Crystal record: ErMnGe (Pnma)

The starting structure is Materials Project mp-20172.

Method
VASP relaxed the atoms and the lattice in PBE, with PBE PAW potentials (Mn_pv, Ge_d, Er_3), a 520 eV cutoff, Gaussian smearing of 0.1 eV and 4×7×3 k-points along the computed cell's own vectors. The spins are collinear and spin–orbit coupling is left out, so no moment has an orbital part. An atom's moment is the part within a sphere round it, so the atoms' moments needn't add up to the cell's. In a test, such moments on V to Ni lay typically 0.2 to 0.4 μB from measured ordered moments. In a test, a search of spin orders like the one below ended with antiparallel spins for three in four known antiferromagnets, and with parallel ones for seven in eight ferromagnets.

Computing times, on virtual CPUs of a shared Intel Xeon server
Method | k-points | Work | Runs | Total CPU time
PBE (VASP) | 4×7×3 | 1 cell of 12 atoms, relaxed | 10 | 8.8 h
A total includes any relaxation, mostly from another method's geometry, and further runs for band edges, spin states, other properties or references, whose cells and meshes can differ.

The 4f electrons of Er are frozen in the core, as in Er³⁺, so no computed moment includes theirs. By Hund's rules the free ion has 9 μB, from spin and orbit together, and a crystal's field can lower that. The PBE formation energy is against the pure elements, each relaxed by the same method, and has no fitted corrections. In a test on known compounds, such values lay typically 0.05 eV per atom from measured enthalpies, and over 0.18 in one case of ten. It doesn't show whether the crystal is stable against other compounds.

Structure
The crystal is orthorhombic (Pnma). Its 12-atom cell in fractional coordinates:
a, b, c = 6.967, 4.109, 7.91 Å; α, β, γ = 90°, 90°, 90°
Mn 0.3598 0.75 0.56
Mn 0.1402 0.25 0.06
Mn 0.8598 0.75 0.94
Mn 0.6402 0.25 0.44
Ge 0.2759 0.25 0.3815
Ge 0.2241 0.75 0.8815
Ge 0.7759 0.25 0.1185
Ge 0.7241 0.75 0.6185
Er 0.5196 0.25 0.8162
Er 0.4804 0.75 0.1838
Er 0.0196 0.25 0.6838
Er 0.9804 0.75 0.3162

Spin moments in μB, without the 4f electrons of Er, in the same order of atoms:
PBE: 3.16 −3.16 3.16 −3.16 0.00 0.00 0.00 0.00 −0.08 0.08 −0.08 0.08

Results
Net spin moment of the 12-atom cell, without the 4f electrons of Er: PBE gives 0.00 μB
Formation energy: PBE gives −0.534 eV/atom
Volume: PBE gives 18.87 Å³ per atom

In PBE the state given has antiparallel spins that cancel, and no gap or one of under 0.1 eV. Its spins started with sizes of 4 μB on Mn. The crystal was first relaxed from a start with parallel spins, and two other patterns of signs were then tried at that geometry. The lower lay 118 meV per atom of Mn below the first state, so it was relaxed in its turn and is the one given. The first had parallel spins, with a net moment of 10.63 μB for this cell. An order that wasn't tried may lie lower. The relaxation kept the symmetry of the atoms and their starting spins. Any distortions of under 0.02 Å were then averaged out.

Experiment
The measured lattice constant a is 6.979 Å (Klosek et al., 2003), while PBE gives 6.967 Å. The measured lattice constant b is 4.079 Å (Klosek et al., 2003), while PBE gives 4.109 Å. The measured lattice constant c is 8.091 Å (Klosek et al., 2003), while PBE gives 7.910 Å. The measured ordered moment of Mn is 3.25 μB at 2 K (quoted by Yang et al., 2025; it includes the orbital moment). The measured ordered moment of Er is 7.51 μB at 2 K (quoted by Yang et al., 2025; it includes the orbital moment).